Relaxed structures: HfTiFe2Ir2Ga2

In HfTiFe2Ir2Ga2, a fraction x of the Hf atoms was replaced by Zr. Every composition used one cell of 16 atoms with 2 of these sites, and the atoms and the lattice relaxed.

HfTiFe2Ir2Ga2 (P-4m2), relaxed in HSE06 (VASP):
{"group": "P-4m2", "cell": {"a": 4.273, "c": 6.061}, "sites": [["Fe", "2g", 0, 0.5, 0.7411], ["Ga", "1b", 0.5, 0.5, 0], ["Ga", "1d", 0, 0, 0.5], ["Hf", "1a", 0, 0, 0], ["Ir", "2g", 0, 0.5, 0.2589], ["Ti", "1c", 0.5, 0.5, 0.5]]}

HfZrTi2Fe4Ir4Ga4 (I-42m), relaxed in PBEsol (GPAW):
{"group": "I-42m", "cell": {"a": 6.034, "c": 12.129}, "sites": [["Fe", "8i", 0.2496, 0.2496, 0.6303], ["Ga", "4c", 0, 0.5, 0], ["Ga", "4e", 0, 0, 0.2497], ["Hf", "2b", 0, 0, 0.5], ["Ir", "8i", 0.2493, 0.2493, 0.3701], ["Ti", "4d", 0, 0.5, 0.25], ["Zr", "2a", 0, 0, 0]]}

HfZrTi2Fe4Ir4Ga4 (I-42m), relaxed in r2SCAN (VASP):
{"group": "I-42m", "cell": {"a": 6.056, "c": 12.163}, "sites": [["Fe", "8i", 0.2492, 0.2492, 0.6301], ["Ga", "4c", 0, 0.5, 0], ["Ga", "4e", 0, 0, 0.2497], ["Hf", "2b", 0, 0, 0.5], ["Ir", "8i", 0.2488, 0.2488, 0.3701], ["Ti", "4d", 0, 0.5, 0.25], ["Zr", "2a", 0, 0, 0]]}

ZrTiFe2Ir2Ga2 (P-4m2), relaxed in HSE06 (VASP):
{"group": "P-4m2", "cell": {"a": 4.285, "c": 6.088}, "sites": [["Fe", "2g", 0, 0.5, 0.7389], ["Ga", "1b", 0.5, 0.5, 0], ["Ga", "1d", 0, 0, 0.5], ["Ir", "2g", 0, 0.5, 0.261], ["Ti", "1c", 0.5, 0.5, 0.5], ["Zr", "1a", 0, 0, 0]]}
